Computed properties of Fe3Co4Ni5 (Pm)

The starting structure is that of Ni3Fe (Pm-3m), with 4/9 of the Ni replaced by Co in one ordered arrangement.

Method
VASP relaxed the cell in PBEsol, with PBE PAW potentials (Fe, Co, Ni), a 450 eV cutoff, Gaussian smearing of 0.1 eV. That geometry also served for LAK (VASP). A copy was also relaxed with the machine-learned potential SevenNet-0.

Computing times, on virtual CPUs of a shared server
Method | k-points | Work | Runs | Total CPU time
PBEsol (VASP) | 5×5×4 to 9×6×4 | 3 cells of 12 to 24 atoms, relaxed | 24 | 12 h
LAK (VASP) | 6×9×4 or 9×6×4 | 2 cells of 12 atoms, fixed geometry | 8 | 3.9 h
SevenNet-0 | n/a | 3 cells of 12 to 24 atoms, relaxed, some with phonons and elastic constants | 152 | 2.1 min
This crystal was computed as one of a series. A total includes any relaxation, mostly from another method's geometry, and further runs for band edges, spin states, other properties or references, whose cells and meshes can differ.

The density of states is a broadened average over interpolated bands, and can be 20% or more from the value at the Fermi level itself. The spins were started parallel, and another order may lie lower. The k-mesh alone can make changes of about 3% in the density of states, so its trend here is hardly resolved.

Structure
The crystal is monoclinic (Pm). Its primitive cell in extended XYZ format, in Å:
12
Lattice="4.9219 0 -0.0011 0 3.4882 0 -2.4626 0 7.3775" pbc="T T T"
Fe 4.916 0 0.011
Fe 2.457 0 2.436
Fe 0.006 0 4.933
Co 0.014 0 2.457
Co 1.229 1.744 1.222
Co -0.007 0 7.369
Co 1.226 1.744 6.156
Ni 3.689 1.744 1.236
Ni 2.459 0 4.921
Ni -1.223 1.744 3.684
Ni 1.239 1.744 3.696
Ni -1.247 1.744 6.139

Stability
At 0 K, SevenNet-0 finds no imaginary vibration in a supercell of 48 atoms.

Properties
Property | Method and value
Formation energy (eV/atom) | PBEsol gives −0.043, SevenNet-0 gives −0.019
Bulk modulus (GPa) | SevenNet-0 gives 147
Density of states within 0.4 eV of E_F (states/eV per atom) | PBEsol gives 0.89, LAK gives 0.60